Crystal record: NaZnSb (P-6m2)

This crystal was built from KZnSb (P-6m2) by replacing K by Na.

HSE06: hybrid DFT (VASP), gave the structure
r2SCAN: meta-GGA DFT (VASP), relaxed for itself
PET-MAD-S 1.6: machine-learned potential, relaxed for itself
r2SCAN+D3(BJ): meta-GGA DFT (GPAW), at the HSE06 geometry

Computing times, on virtual CPUs of a shared Intel Xeon server
Method | k-points | One run
HSE06 (VASP) | 6×6×5 | not given
r2SCAN (VASP) | 8×8×6 | not given
r2SCAN+D3(BJ) (GPAW) | 8×8×6 | 92 s on 2 CPUs
TASK (GPAW) | 8×8×6 | 81 s on 2 CPUs
PET-MAD-S 1.6 | n/a | under 1 s on 1 CPU
One run is the wall time to compute the 3-atom cell from scratch, at fixed geometry with those k-points, plus any analysis of its bands, orbitals and charges, which differs between methods. Semilocal runs correct the energies, forces and stresses of HSE06 (VASP) for a coarse k-mesh, and a single run's time leaves them out.

Spin-orbit coupling is left out of the properties listed below, though the crystal holds Sb.

The crystal is hexagonal (P-6m2). Its primitive cell in POSCAR format:
NaZnSb
1.0
4.4697 0 0
-2.2349 3.8709 0
0 0 4.8339
Na Zn Sb
1 1 1
Direct
0 0 0
0.3333 0.6667 0.5
0.6667 0.3333 0.5

At 0 K, PBEsol in the program Quantum ESPRESSO finds no imaginary vibration at the zone centre.

Property | Method and value
Band gap (eV) | HSE06 gives 0.53, r2SCAN gives 0.36, r2SCAN+D3(BJ) gives 0.40
Formation energy (eV/atom) | HSE06 gives −0.344, r2SCAN gives −0.369, PET-MAD-S 1.6 gives −0.389
Volume per atom (Å³) | HSE06 gives 27.88, r2SCAN gives 27.38, PET-MAD-S 1.6 gives 27.12
Bulk modulus (GPa) | PET-MAD-S 1.6 gives 32
Harmonic-mean electron mass (m_e) | r2SCAN gives 0.370
Harmonic-mean hole mass (m_e) | r2SCAN gives 0.47

In HSE06 the valence edge is mainly Sb p. TASK in the program GPAW disagrees on the band gap, giving 1.06 eV. Local-orbital PBEsol in the program SIESTA disagrees on the formation energy, giving −0.151 eV/atom.

A sample of this composition has been made, with a cell that fits P4/nmm (Gvozdetskyi et al., 2018).